Relaxed structures: NiAs2

Films of NiAs2 with (100) faces were cut to different thicknesses. Each has the bulk's composition, and bare surfaces. The in-plane lattice was held at the bulk's, and all atoms relaxed.

NiAs2 (Pnnm), relaxed in LDA (SIESTA):
{"group": "Pnnm", "cell": {"a": 4.742, "b": 5.729, "c": 3.501}, "sites": [["As", "4g", 0.2063, 0.3676, 0], ["Ni", "2a", 0, 0, 0]]}

The (100) surface of NiAs2 (Pnnm), 4.7 Å film, relaxed in r2SCAN (VASP):
6
Lattice="5.77 0 0 0 3.5524 0 0 0 17.3186" pbc="T T F"
As 2.031 0 6.59
Ni 0.087 0 7.697
As 3.652 0 8.363
As 0.767 1.776 8.956
Ni 2.972 1.776 9.622
As 4.916 1.776 10.729

The (100) surface of NiAs2 (Pnnm), 4.7 Å film, relaxed in PBEsol (Quantum ESPRESSO):
6
Lattice="5.7596 0 0 0 3.5342 0 0 0 17.3186" pbc="T T F"
As 2.029 0 6.598
Ni 0.073 0 7.677
As 3.658 0 8.395
As 0.778 1.767 8.924
Ni 2.953 1.767 9.642
As 4.909 1.767 10.721

The (100) surface of NiAs2 (Pnnm), 4.7 Å film, relaxed in LDA (SIESTA):
6
Lattice="5.7286 0 0 0 3.5008 0 0 0 17.3186" pbc="T T F"
As 2.009 0 6.577
Ni 0.076 0 7.684
As 3.643 0 8.387
As 0.779 1.75 8.931
Ni 2.94 1.75 9.634
As 4.874 1.75 10.741

The (100) surface of NiAs2 (Pnnm), 7.1 Å film, relaxed in r2SCAN (VASP):
9
Lattice="5.77 0 0 0 3.5524 0 0 0 19.6843" pbc="T T F"
As 1.998 0 6.529
Ni 0.029 0 7.675
As 3.561 0 8.373
As 0.781 1.776 8.829
Ni 2.885 1.776 9.842
As 4.989 1.776 10.856
As 2.209 0 11.311
Ni 5.741 0 12.01
As 3.772 0 13.156

The (100) surface of NiAs2 (Pnnm), 7.1 Å film, relaxed in PBEsol (Quantum ESPRESSO):
9
Lattice="5.7596 0 0 0 3.5342 0 0 0 19.6843" pbc="T T F"
As 1.97 0 6.533
Ni 0.005 0 7.674
As 3.55 0 8.387
As 0.794 1.767 8.825
Ni 2.88 1.767 9.842
As 4.966 1.767 10.86
As 2.21 0 11.298
Ni 5.755 0 12.01
As 3.79 0 13.152

The (100) surface of NiAs2 (Pnnm), 7.1 Å film, relaxed in LDA (SIESTA):
9
Lattice="5.7286 0 0 0 3.5008 0 0 0 19.6843" pbc="T T F"
As 1.951 0 6.516
Ni 0.008 0 7.679
As 3.536 0 8.385
As 0.791 1.75 8.83
Ni 2.864 1.75 9.842
As 4.937 1.75 10.855
As 2.192 0 11.3
Ni 5.72 0 12.005
As 3.777 0 13.169

The (100) surface of NiAs2 (Pnnm), 9.5 Å film, relaxed in r2SCAN (VASP):
12
Lattice="5.77 0 0 0 3.5524 0 0 0 22.0501" pbc="T T F"
As 2.045 0 6.58
Ni 0.056 0 7.674
As 3.615 0 8.414
As 0.788 1.776 8.831
Ni 2.887 1.776 9.882
As 5.033 1.776 10.805
As 2.148 0 11.245
Ni 0.002 0 12.168
As 3.673 0 13.219
As 0.73 1.776 13.636
Ni 2.941 1.776 14.376
As 4.93 1.776 15.47

The (100) surface of NiAs2 (Pnnm), 9.5 Å film, relaxed in LDA (SIESTA):
12
Lattice="5.7286 0 0 0 3.5008 0 0 0 22.0501" pbc="T T F"
As 2.009 0 6.567
Ni 0.044 0 7.682
As 3.6 0 8.43
As 0.805 1.75 8.831
Ni 2.873 1.75 9.891
As 4.991 1.75 10.806
As 2.127 0 11.245
Ni 0.009 0 12.16
As 3.669 0 13.219
As 0.735 1.75 13.62
Ni 2.908 1.75 14.368
As 4.873 1.75 15.483

The (100) surface of NiAs2 (Pnnm), 11.8 Å film, relaxed in r2SCAN (VASP):
15
Lattice="5.77 0 0 0 3.5524 0 0 0 24.4159" pbc="T T F"
As 1.98 0 6.573
Ni 0.007 0 7.691
As 3.562 0 8.394
As 0.753 1.776 8.843
Ni 2.853 1.776 9.874
As 4.99 1.776 10.83
As 2.144 0 11.246
Ni 0 0 12.208
As 3.626 0 13.17
As 0.78 1.776 13.586
Ni 2.917 1.776 14.541
As 5.017 1.776 15.573
As 2.208 0 16.022
Ni 5.763 0 16.725
As 3.79 0 17.843

The (100) surface of NiAs2 (Pnnm), 11.8 Å film, relaxed in LDA (SIESTA):
15
Lattice="5.7286 0 0 0 3.5008 0 0 0 24.4159" pbc="T T F"
As 1.936 0 6.561
Ni 5.717 0 7.699
As 3.54 0 8.409
As 0.767 1.75 8.842
Ni 2.835 1.75 9.883
As 4.943 1.75 10.833
As 2.114 0 11.242
Ni 0 0 12.208
As 3.615 0 13.174
As 0.785 1.75 13.583
Ni 2.894 1.75 14.533
As 4.962 1.75 15.573
As 2.189 0 16.007
Ni 0.012 0 16.717
As 3.793 0 17.855
